NbMoPt2 (Pmm2)

This crystal was derived from WMoPt2 (Pmm2; itself made from MoIr by substitution) by replacing W by Nb.

Structure relaxed by r2SCAN in our DFT code. Also run on that structure: PBEsol+SOC (our DFT code) and all-electron PBEsol (FLEUR). Relaxed separately: the machine-learned potential MACE-MPA-0.

Computing times, on virtual CPUs of a shared Intel Xeon (Granite Rapids) server
Method | k-points | One run
r2SCAN (our DFT code) | 15×9×8 | 3.9 min on 1 CPU
r2SCAN (VASP) | 15×9×8 | not given
PBEsol+SOC (our DFT code) | 15×9×8 | 3.9 min on 1 CPU
PBEsol (FLEUR) | 15×9×8 | not given
r2SCAN+SOC (our DFT code) | 15×9×8 | 11 min on 1 CPU
MACE-MPA-0 | n/a | under 1 s on 1 CPU
One run is the wall time to compute the 4-atom cell from scratch, at fixed geometry with those k-points, plus any analysis of its bands, orbitals and charges, which differs between methods.

The Fermi velocity is from interpolated bands, which at times puts it 10 to 20% too low. The density of states is a broadened average over interpolated bands, and can be 20% or more from the value at the Fermi level itself.

data_NbMoPt2
_symmetry_space_group_name_H-M 'Pmm2'
_symmetry_Int_Tables_number 25
_cell_length_a 2.762
_cell_length_b 4.536
_cell_length_c 4.993
_cell_angle_alpha 90
_cell_angle_beta 90
_cell_angle_gamma 90
loop_
_atom_site_label
_atom_site_fract_x
_atom_site_fract_y
_atom_site_fract_z
Mo1 0 0 0.8261
Nb1 0 0.5 0.166
Pt1 0.5 0 0.3358
Pt2 0.5 0.5 0.6721

Property | Method and value
Formation energy (eV/atom) | r2SCAN gives −0.534, MACE-MPA-0 gives −0.475
Volume per atom (Å³) | r2SCAN gives 15.64, MACE-MPA-0 gives 15.81
Bulk modulus (GPa) | MACE-MPA-0 gives 252
Density of states at E_F (states/eV per atom) | r2SCAN gives 0.48, PBEsol+SOC gives 0.54, PBEsol gives 0.53
Mean Fermi velocity (10⁵ m/s) | r2SCAN gives 5.5, PBEsol+SOC gives 4.7, PBEsol gives 5.0

It has no band gap in r2SCAN, and the states at the Fermi level are mainly Mo d, Nb d and Pt d.

At 0 K, MACE-MPA-0 finds no imaginary vibration in a supercell of 64 atoms.